Relaxed structures: ZrNbW2N4

One point defect at a time was put into ZrNbW2N4: N vacancy (next to 2 Nb, 3 W and 1 Zr); H interstitial. The perfect cell has 32 atoms. Its lattice was held, and the atoms relaxed.

ZrNbW2N4 (Pmm2), relaxed in PBEsol (Quantum ESPRESSO):
{"group": "Pmm2", "cell": {"a": 2.943, "b": 5.572, "c": 5.099}, "sites": [["N", "2g", 0, 0.2395, 0.9848], ["N", "2h", 0.5, 0.2485, 0.5158], ["Nb", "1a", 0, 0, 0.3306], ["W", "1b", 0, 0.5, 0.6657], ["W", "1c", 0.5, 0, 0.8336], ["Zr", "1d", 0.5, 0.5, 0.169]]}

A neutral N vacancy (next to 2 Nb, 3 W and 1 Zr) in ZrNbW2N4 (Pmm2), 32-atom cell, relaxed in PBEsol (Quantum ESPRESSO):
31
Lattice="0 5.5724 5.0994 0 -5.5724 5.0994 5.8856 0 -5.0994" pbc="T T T"
Nb 2.941 -0.021 -1.695
Nb 5.877 0.055 -1.704
Zr 4.417 -2.779 -0.871
Zr 4.411 2.793 -0.871
N 5.88 -4.244 0.05
N 2.948 1.329 0.05
N 2.97 -1.334 0.076
N 5.879 1.332 0.103
N 5.859 4.238 0.076
W 1.471 0.074 0.844
W 4.416 -0.001 0.852
W 2.933 -2.77 1.706
W 2.943 2.709 1.725
N 4.377 -4.191 2.478
N 4.427 -1.388 2.455
N 1.471 -1.333 2.463
N 4.451 1.381 2.478
N 4.402 4.185 2.455
Nb 2.951 0.055 3.395
Zr 1.471 2.749 4.242
Zr 1.471 -2.767 4.265
N 0.008 -1.328 5.188
N 2.935 -1.328 5.188
N 2.95 1.332 5.202
W 1.471 -0.009 5.944
W 4.412 -0.001 5.951
W 0 -2.864 6.825
W 0.01 2.802 6.806
N 1.471 -1.422 7.562
N 1.471 1.384 7.578
Nb 0.002 -0.021 8.504

A neutral H interstitial in ZrNbW2N4 (Pmm2), 32-atom cell, relaxed in PBEsol (Quantum ESPRESSO):
33
Lattice="0 5.5724 5.0994 0 -5.5724 5.0994 5.8856 0 -5.0994" pbc="T T T"
Nb 2.943 0.024 -1.693
Zr 4.424 -2.762 -0.872
Zr 4.359 2.81 -0.808
N 2.954 -1.311 0.085
N 2.932 1.358 0.085
W 1.469 0.022 0.848
W 4.416 0.026 0.848
W 2.947 -2.762 1.717
W 2.939 2.81 1.717
N 4.41 -4.173 2.464
N 1.468 -1.358 2.47
N 4.41 -1.352 2.464
N 1.476 1.4 2.464
N 4.418 1.406 2.47
N 4.418 4.214 2.47
H 0 2.809 3.348
Nb 0 0.024 3.412
Nb 2.943 0.024 3.406
Zr 1.462 -2.762 4.227
Zr 1.526 2.81 4.291
N 0 -4.206 5.176
N 0 -1.319 5.177
N 2.932 -1.311 5.185
N 0 1.36 5.182
N 2.954 1.358 5.185
N 0 4.259 5.182
W 1.469 0.026 5.948
W 4.416 0.022 5.948
W 0 -2.762 6.755
W 0 2.81 6.809
N 1.476 -1.352 7.563
N 1.468 1.406 7.569
Nb 0 0.024 8.512
